Magnetic moments of MnZrSiO5 (P-1)

The starting structure is that of CaZrGeO5 (P-1), with Ca replaced by Mn, and Ge replaced by Si.

Method
VASP relaxed the atoms and the lattice in PBE+U, with PBE PAW potentials (O, Si, Mn_pv, Zr_sv), a 520 eV cutoff, Gaussian smearing of 0.05 eV, U = 3.9 eV on Mn d and 5×4×3 k-points along the computed cell's own vectors. r2SCAN was run once at that geometry, with no U, from the same starting spins. The spins are collinear and spin–orbit coupling is left out, so no moment has an orbital part. An atom's moment is the part within a sphere round it, so the atoms' moments needn't add up to the cell's. In a test, such moments on V to Ni lay typically 0.2 to 0.4 μB from measured ordered moments. In a test, a search of spin orders like the one below ended with antiparallel spins for three in four known antiferromagnets, and with parallel ones for seven in eight ferromagnets.

Computing times, on virtual CPUs of a shared server
Method | k-points | Work | Runs | Total CPU time
PBE+U (VASP) | 5×4×3 | 1 cell of 16 atoms, relaxed | 4 | 63 min
r2SCAN (VASP) | 5×4×3 | 1 cell of 16 atoms, fixed geometry | 1 | 28 min
A total includes any relaxation, mostly from another method's geometry, and further runs for band edges, spin states, other properties or references, whose cells and meshes can differ.

The PBE+U formation energy is against the pure elements, each relaxed by the same method but with no U on Mn. It includes the fitted corrections of Wang et al. (2021) that the Materials Project uses: −0.687 eV for each O and −1.668 eV for each Mn. In a test on known compounds, such values lay typically 0.05 eV per atom from measured enthalpies, and over 0.18 in one case of ten. It doesn't show whether the crystal is stable against other compounds.

Structure
The crystal is triclinic (P-1). Its 16-atom cell in POSCAR format:
MnZrSiO5
1.0
5.5106 0.4776 -0.1469
-1.2036 5.6067 -0.0588
-1.9109 -2.7602 6.9118
O Si Mn Zr
10 2 2 2
Direct
0.415 0.5939 0.7529
0.585 0.4061 0.2471
0.1326 0.2467 0.8782
0.8674 0.7533 0.1218
0.8179 0.8297 0.6376
0.1821 0.1703 0.3624
0.2586 0.7453 0.4337
0.7414 0.2547 0.5663
0.3765 0.8247 0.1403
0.6235 0.1753 0.8597
0.823 0.1317 0.7375
0.177 0.8683 0.2625
0.7616 0.1148 0.2686
0.2384 0.8852 0.7314
0.5 0.5 0.5
0.5 0.5 0

Spin moments in μB, in the same order of atoms:
PBE+U: −0.02 0.02 −0.02 0.02 −0.02 0.02 −0.02 0.02 0.01 −0.01 0.00 0.00 4.62 −4.62 0.00 0.00
r2SCAN: −0.03 0.03 −0.03 0.03 −0.03 0.03 −0.03 0.03 0.02 −0.02 0.00 0.00 4.54 −4.54 0.00 0.00

Results
Property | Method and value
Net spin moment of the 16-atom cell | PBE+U gives 0.00 μB, r2SCAN gives 0.00 μB
Formation energy | PBE+U gives −3.191 eV/atom
Volume | PBE+U gives 13.41 Å³ per atom

In PBE+U the state given has antiparallel spins that cancel, and a gap at the computed k-points. Its spins started with sizes of 5 μB on Mn. The crystal was first relaxed from a start with parallel spins, and one other pattern of signs was then tried at that geometry. That lay 2 meV per atom of Mn below the first state, so it was relaxed in its turn and is the one given. The first had parallel spins, with a net moment of 10.00 μB for this cell. So small a difference leaves the true order open. The relaxation kept the symmetry of the atoms and their starting spins. Any distortions of under 0.02 Å were then averaged out.